Relaxed structures: Mg2Zn3SSe4

Films of Mg2Zn3SSe4 were cut with (010) or (100) faces. Each has the bulk's composition, and bare surfaces. Indices refer to the conventional cell of the ordered crystal (Imm2). On the tetragonal axes of the simpler crystal in which S and Se aren't told apart, (010) is of the type {100} and (100) is of the type {100}. The in-plane lattice was held at the bulk's, and all atoms relaxed.

Mg2Zn3SSe4 (Imm2), relaxed in PBEsol:
{"group": "Imm2", "cell": {"a": 4.01, "b": 4.025, "c": 28.625}, "sites": [["Mg", "2b", 0, 0.5, 0.2081], ["Mg", "2b", 0, 0.5, 0.5988], ["S", "2a", 0, 0, 0.2569], ["Se", "2a", 0, 0, 0.0437], ["Se", "2a", 0, 0, 0.4463], ["Se", "2a", 0, 0, 0.6533], ["Se", "2a", 0, 0, 0.8491], ["Zn", "2b", 0, 0.5, 0.3979], ["Zn", "2b", 0, 0.5, 0.8006], ["Zn", "2b", 0, 0.5, 0.9952]]}

Mg2Zn3SSe4 (Imm2), relaxed in r2SCAN:
{"group": "Imm2", "cell": {"a": 4.033, "b": 4.044, "c": 28.694}, "sites": [["Mg", "2a", 0, 0, 0.2076], ["Mg", "2a", 0, 0, 0.5991], ["S", "2b", 0, 0.5, 0.2562], ["Se", "2b", 0, 0.5, 0.0445], ["Se", "2b", 0, 0.5, 0.4466], ["Se", "2b", 0, 0.5, 0.6532], ["Se", "2b", 0, 0.5, 0.8489], ["Zn", "2a", 0, 0, 0.3979], ["Zn", "2a", 0, 0, 0.8003], ["Zn", "2a", 0, 0, 0.9957]]}

The (010) surface of Mg2Zn3SSe4 (Imm2), 8.1 Å film, relaxed in HSE06:
40
Lattice="4.0503 0 0 0 28.8031 0 0 0 19.04" pbc="T T F"
Se 0 1.236 6.259
S 0 7.418 6.329
Se 0 13.004 6.292
Se 0 18.91 6.28
Se 0 24.397 6.428
Zn 2.025 8.401 6.829
Mg 2.025 2.498 6.934
Zn 2.025 14.09 6.998
Mg 2.025 20.16 6.971
Zn 2.025 25.53 7.059
Mg 0 6.03 8.315
Zn 0 11.623 8.3
Mg 0 17.426 8.326
Zn 0 28.794 8.336
Se 2.025 4.47 8.513
Se 2.025 10.197 8.453
Zn 0 23.15 8.531
Se 2.025 15.866 8.625
Se 2.025 27.374 8.607
S 2.025 21.858 8.685
Se 0 1.464 10.415
S 0 7.456 10.355
Se 0 12.972 10.433
Zn 2.025 8.748 10.509
Se 0 18.871 10.526
Se 0 24.598 10.587
Mg 2.025 3.025 10.714
Zn 2.025 14.393 10.704
Mg 2.025 20.432 10.725
Zn 2.025 26.024 10.74
Zn 0 11.129 11.981
Zn 0 28.492 12.042
Mg 0 5.758 12.069
Mg 0 16.9 12.106
Zn 0 22.803 12.211
Se 2.025 9.996 12.612
S 2.025 21.819 12.711
Se 2.025 27.405 12.748
Se 2.025 4.508 12.76
Se 2.025 15.637 12.781

The (010) surface of Mg2Zn3SSe4 (Imm2), 8.1 Å film, relaxed in PBEsol:
40
Lattice="4.0103 0 0 0 28.6245 0 0 0 19.04" pbc="T T F"
Se 0 18.781 6.239
Se 0 1.198 6.261
S 0 7.408 6.345
Se 0 12.904 6.327
Se 0 24.25 6.426
Zn 2.005 8.361 6.897
Mg 2.005 2.445 7.032
Mg 2.005 20.036 6.99
Zn 2.005 13.963 7.072
Zn 2.005 25.357 7.095
Mg 0 6.025 8.335
Zn 0 11.561 8.333
Mg 0 17.313 8.29
Zn 0 28.602 8.322
Se 2.005 10.153 8.49
Zn 0 23.033 8.522
Se 2.005 4.455 8.567
Se 2.005 27.203 8.605
Se 2.005 15.744 8.661
S 2.005 21.766 8.675
Se 0 1.431 10.379
S 0 7.453 10.365
Se 0 12.891 10.435
Zn 2.005 8.721 10.518
Se 0 18.767 10.473
Se 0 24.465 10.55
Mg 2.005 3.001 10.75
Zn 2.005 14.29 10.718
Mg 2.005 20.338 10.705
Zn 2.005 25.873 10.707
Zn 0 11.045 11.945
Mg 0 16.757 12.008
Zn 0 28.275 11.968
Mg 0 5.724 12.05
Zn 0 22.673 12.143
Se 2.005 9.937 12.614
S 2.005 21.72 12.695
Se 2.005 27.216 12.713
Se 2.005 4.468 12.801
Se 2.005 15.51 12.779

The (010) surface of Mg2Zn3SSe4 (Imm2), 8.1 Å film, relaxed in r2SCAN:
40
Lattice="4.0328 0 0 0 28.6945 0 0 0 19.04" pbc="T T F"
Se 0 1.202 6.263
S 0 7.412 6.337
Se 0 12.947 6.308
Se 0 18.843 6.282
Se 0 24.307 6.441
Mg 2.016 2.47 6.942
Zn 2.016 8.376 6.855
Zn 2.016 14.014 7.028
Mg 2.016 20.107 6.958
Zn 2.016 25.423 7.086
Mg 0 6.014 8.318
Zn 0 11.586 8.314
Mg 0 17.36 8.326
Zn 0 28.681 8.341
Se 2.016 4.449 8.511
Se 2.016 10.17 8.46
Zn 0 23.076 8.541
Se 2.016 15.794 8.63
Se 2.016 27.269 8.608
S 2.016 21.793 8.688
Se 0 1.446 10.41
S 0 7.446 10.352
Se 0 12.921 10.432
Zn 2.016 8.728 10.499
Se 0 18.797 10.529
Se 0 24.517 10.58
Mg 2.016 3.013 10.714
Zn 2.016 14.333 10.699
Mg 2.016 20.361 10.722
Zn 2.016 25.933 10.726
Zn 0 11.075 11.954
Zn 0 28.361 12.012
Mg 0 5.76 12.082
Mg 0 16.817 12.098
Zn 0 22.724 12.185
Se 2.016 9.96 12.599
S 2.016 21.76 12.703
Se 2.016 27.294 12.732
Se 2.016 4.496 12.758
Se 2.016 15.549 12.777

The (100) surface of Mg2Zn3SSe4 (Imm2), 8.0 Å film, relaxed in HSE06:
40
Lattice="28.8031 0 0 0 4.0614 0 0 0 19.0175" pbc="T T F"
Se 15.622 0 6.194
Se 4.42 0 6.288
Se 27.321 0 6.335
Se 9.922 0 6.382
S 21.731 0 6.371
Mg 20.611 2.031 6.84
Mg 3.139 2.031 6.898
Zn 14.541 2.031 6.888
Zn 26.201 2.031 6.969
Zn 8.861 2.031 7.121
Mg 17.112 0 8.27
Zn 22.955 0 8.324
Mg 5.799 0 8.413
Zn 11.346 0 8.36
Zn 28.611 0 8.409
Se 12.772 2.031 8.531
Se 18.669 2.031 8.461
Se 24.375 2.031 8.537
Se 1.239 2.031 8.579
S 7.186 2.031 8.692
S 21.587 0 10.326
Se 15.64 0 10.438
Se 9.973 0 10.481
Se 27.173 0 10.487
Se 4.267 0 10.557
Zn 14.21 2.031 10.609
Mg 20.201 2.031 10.605
Mg 2.71 2.031 10.747
Zn 8.554 2.031 10.694
Zn 25.747 2.031 10.658
Zn 23.262 0 11.897
Zn 11.799 0 12.049
Zn 0.14 0 12.129
Mg 17.541 0 12.12
Mg 6.209 0 12.177
S 7.33 2.031 12.646
Se 24.323 2.031 12.635
Se 12.919 2.031 12.683
Se 18.821 2.031 12.73
Se 1.22 2.031 12.824

The (100) surface of Mg2Zn3SSe4 (Imm2), 8.0 Å film, relaxed in PBEsol:
40
Lattice="28.6245 0 0 0 4.0253 0 0 0 19.0175" pbc="T T F"
Se 15.495 0 6.199
Se 4.394 0 6.259
Se 9.876 0 6.394
S 21.645 0 6.388
Se 27.144 0 6.353
Mg 3.111 2.013 6.937
Zn 14.449 2.013 6.941
Mg 20.518 2.013 6.927
Zn 26.051 2.013 7.025
Zn 8.845 2.013 7.172
Mg 16.976 0 8.279
Zn 22.826 0 8.338
Mg 5.771 0 8.378
Zn 11.265 0 8.369
Zn 28.397 0 8.423
Se 12.673 2.013 8.542
Se 18.544 2.013 8.508
Se 1.184 2.013 8.589
Se 24.226 2.013 8.559
S 7.166 2.013 8.705
S 21.478 0 10.312
Se 15.496 0 10.429
Se 4.232 0 10.509
Se 9.914 0 10.458
Se 26.985 0 10.475
Zn 14.085 2.013 10.594
Mg 20.083 2.013 10.639
Zn 25.578 2.013 10.648
Mg 2.663 2.013 10.738
Zn 8.514 2.013 10.68
Zn 23.157 0 11.845
Zn 11.739 0 11.993
Zn 0.136 0 12.077
Mg 6.206 0 12.09
Mg 17.423 0 12.081
S 7.333 2.013 12.63
Se 24.188 2.013 12.623
Se 12.832 2.013 12.664
Se 1.183 2.013 12.818
Se 18.706 2.013 12.758

The (100) surface of Mg2Zn3SSe4 (Imm2), 8.0 Å film, relaxed in r2SCAN:
40
Lattice="28.6945 0 0 0 4.0444 0 0 0 19.0175" pbc="T T F"
Se 15.544 0 6.208
Se 4.398 0 6.284
Se 27.211 0 6.349
Se 9.892 0 6.39
S 21.679 0 6.38
Mg 3.107 2.022 6.884
Zn 14.483 2.022 6.913
Mg 20.55 2.022 6.857
Zn 26.11 2.022 6.998
Zn 8.85 2.022 7.143
Mg 17.039 0 8.28
Zn 22.875 0 8.335
Mg 5.779 0 8.405
Zn 11.297 0 8.367
Zn 28.487 0 8.42
Se 12.713 2.022 8.534
Se 18.601 2.022 8.466
Se 24.285 2.022 8.545
Se 1.216 2.022 8.576
S 7.173 2.022 8.692
S 21.521 0 10.325
Se 15.563 0 10.441
Se 9.938 0 10.473
Se 27.06 0 10.484
Se 4.253 0 10.551
Zn 14.139 2.022 10.598
Mg 20.127 2.022 10.613
Mg 2.692 2.022 10.737
Zn 8.528 2.022 10.683
Zn 25.645 2.022 10.65
Zn 23.197 0 11.875
Zn 11.763 0 12.02
Zn 0.136 0 12.104
Mg 17.454 0 12.133
Mg 6.203 0 12.161
S 7.332 2.022 12.638
Se 24.24 2.022 12.627
Se 12.864 2.022 12.668
Se 18.745 2.022 12.733
Se 1.197 2.022 12.81
